Relaxed structures: KHBr2

In KHBr2, every Br atom was replaced by Cl or I. Each began in the structure of KHBr2, and the atoms and the lattice relaxed within its symmetry.

KHBr2 (R-3m), relaxed in HSE06 (our DFT code):
{"group": "R-3m", "cell": {"a": 5.188, "c": 19.26}, "sites": [["Br", "6c", 0, 0, 0.412], ["H", "3b", 0, 0, 0.5], ["K", "3a", 0, 0, 0]]}

KHBr2 (R-3m), relaxed in PBEsol (our DFT code):
{"group": "R-3m", "cell": {"a": 5.127, "c": 18.906}, "sites": [["Br", "6c", 0, 0, 0.41], ["H", "3b", 0, 0, 0.5], ["K", "3a", 0, 0, 0]]}

KHBr2 (R-3m), relaxed in AM05 (VASP):
{"group": "R-3m", "cell": {"a": 5.229, "c": 19.222}, "sites": [["Br", "6c", 0, 0, 0.4113], ["H", "3b", 0, 0, 0.5], ["K", "3a", 0, 0, 0]]}

KHBr2 (R-3m), relaxed in BEEF-vdW (VASP):
{"group": "R-3m", "cell": {"a": 5.14, "c": 19.997}, "sites": [["Br", "6c", 0, 0, 0.4146], ["H", "3b", 0, 0, 0.5], ["K", "3a", 0, 0, 0]]}

KHBr2 (R-3m), relaxed in r2SCAN+D3(BJ) (GPAW):
{"group": "R-3m", "cell": {"a": 5.006, "c": 19.326}, "sites": [["Br", "6c", 0, 0, 0.4123], ["H", "3b", 0, 0, 0.5], ["K", "3a", 0, 0, 0]]}

KHBr2 (R-3m), relaxed in HISS (our DFT code):
{"group": "R-3m", "cell": {"a": 5.162, "c": 19.131}, "sites": [["Br", "6c", 0, 0, 0.4119], ["H", "3b", 0, 0, 0.5], ["K", "3a", 0, 0, 0]]}

KHCl2 (R-3m), relaxed in HSE06 (our DFT code):
{"group": "R-3m", "cell": {"a": 4.924, "c": 18.007}, "sites": [["Cl", "6c", 0, 0, 0.414], ["H", "3b", 0, 0, 0.5], ["K", "3a", 0, 0, 0]]}

KHCl2 (R-3m), relaxed in PBEsol (our DFT code):
{"group": "R-3m", "cell": {"a": 4.865, "c": 17.745}, "sites": [["Cl", "6c", 0, 0, 0.4123], ["H", "3b", 0, 0, 0.5], ["K", "3a", 0, 0, 0]]}

KHCl2 (R-3m), relaxed in AM05 (VASP):
{"group": "R-3m", "cell": {"a": 4.953, "c": 17.999}, "sites": [["Cl", "6c", 0, 0, 0.4135], ["H", "3b", 0, 0, 0.5], ["K", "3a", 0, 0, 0]]}

KHCl2 (R-3m), relaxed in BEEF-vdW (VASP):
{"group": "R-3m", "cell": {"a": 4.895, "c": 18.538}, "sites": [["Cl", "6c", 0, 0, 0.4161], ["H", "3b", 0, 0, 0.5], ["K", "3a", 0, 0, 0]]}

KHCl2 (R-3m), relaxed in r2SCAN+D3(BJ) (GPAW):
{"group": "R-3m", "cell": {"a": 4.767, "c": 17.951}, "sites": [["Cl", "6c", 0, 0, 0.4138], ["H", "3b", 0, 0, 0.5], ["K", "3a", 0, 0, 0]]}

KHCl2 (R-3m), relaxed in HISS (our DFT code):
{"group": "R-3m", "cell": {"a": 4.895, "c": 17.912}, "sites": [["Cl", "6c", 0, 0, 0.4139], ["H", "3b", 0, 0, 0.5], ["K", "3a", 0, 0, 0]]}

KHI2 (R-3m), relaxed in HSE06 (our DFT code):
{"group": "R-3m", "cell": {"a": 5.542, "c": 21.289}, "sites": [["H", "3b", 0, 0, 0.5], ["I", "6c", 0, 0, 0.4106], ["K", "3a", 0, 0, 0]]}

KHI2 (R-3m), relaxed in PBEsol (our DFT code):
{"group": "R-3m", "cell": {"a": 5.472, "c": 20.841}, "sites": [["H", "3b", 0, 0, 0.5], ["I", "6c", 0, 0, 0.4084], ["K", "3a", 0, 0, 0]]}

KHI2 (R-3m), relaxed in AM05 (VASP):
{"group": "R-3m", "cell": {"a": 5.595, "c": 21.2}, "sites": [["H", "3b", 0, 0, 0.5], ["I", "6c", 0, 0, 0.4098], ["K", "3a", 0, 0, 0]]}

KHI2 (R-3m), relaxed in BEEF-vdW (VASP):
{"group": "R-3m", "cell": {"a": 5.451, "c": 22.243}, "sites": [["H", "3b", 0, 0, 0.5], ["I", "6c", 0, 0, 0.4138], ["K", "3a", 0, 0, 0]]}

KHI2 (R-3m), relaxed in r2SCAN+D3(BJ) (GPAW):
{"group": "R-3m", "cell": {"a": 5.313, "c": 21.569}, "sites": [["H", "3b", 0, 0, 0.5], ["I", "6c", 0, 0, 0.4117], ["K", "3a", 0, 0, 0]]}

KHI2 (R-3m), relaxed in HISS (our DFT code):
{"group": "R-3m", "cell": {"a": 5.527, "c": 21.117}, "sites": [["H", "3b", 0, 0, 0.5], ["I", "6c", 0, 0, 0.4103], ["K", "3a", 0, 0, 0]]}

KHCl2 (R-3m), held on the lattice of KHBr2, relaxed in HSE06 (our DFT code):
{"group": "R-3m", "cell": {"a": 5.188, "c": 19.26}, "sites": [["Cl", "6c", 0, 0, 0.4187], ["H", "3b", 0, 0, 0.5], ["K", "3a", 0, 0, 0]]}

KHCl2 (R-3m), held on the lattice of KHBr2, relaxed in PBEsol (our DFT code):
{"group": "R-3m", "cell": {"a": 5.127, "c": 18.906}, "sites": [["Cl", "6c", 0, 0, 0.4168], ["H", "3b", 0, 0, 0.5], ["K", "3a", 0, 0, 0]]}

KHCl2 (R-3m), held on the lattice of KHBr2, relaxed in r2SCAN (our DFT code):
{"group": "R-3m", "cell": {"a": 5.12, "c": 19.255}, "sites": [["Cl", "6c", 0, 0, 0.4184], ["H", "3b", 0, 0, 0.5], ["K", "3a", 0, 0, 0]]}

KHCl2 (R-3m), held on the lattice of KHBr2, relaxed in AM05 (VASP):
{"group": "R-3m", "cell": {"a": 5.228, "c": 19.22}, "sites": [["Cl", "6c", 0, 0, 0.4182], ["H", "3b", 0, 0, 0.5], ["K", "3a", 0, 0, 0]]}

KHCl2 (R-3m), held on the lattice of KHBr2, relaxed in BEEF-vdW (VASP):
{"group": "R-3m", "cell": {"a": 5.139, "c": 19.998}, "sites": [["Cl", "6c", 0, 0, 0.4211], ["H", "3b", 0, 0, 0.5], ["K", "3a", 0, 0, 0]]}

KHCl2 (R-3m), held on the lattice of KHBr2, relaxed in r2SCAN+D3(BJ) (GPAW):
{"group": "R-3m", "cell": {"a": 5.006, "c": 19.328}, "sites": [["Cl", "6c", 0, 0, 0.4188], ["H", "3b", 0, 0, 0.5], ["K", "3a", 0, 0, 0]]}

KHCl2 (R-3m), held on the lattice of KHBr2, relaxed in HISS (our DFT code):
{"group": "R-3m", "cell": {"a": 5.162, "c": 19.129}, "sites": [["Cl", "6c", 0, 0, 0.4186], ["H", "3b", 0, 0, 0.5], ["K", "3a", 0, 0, 0]]}
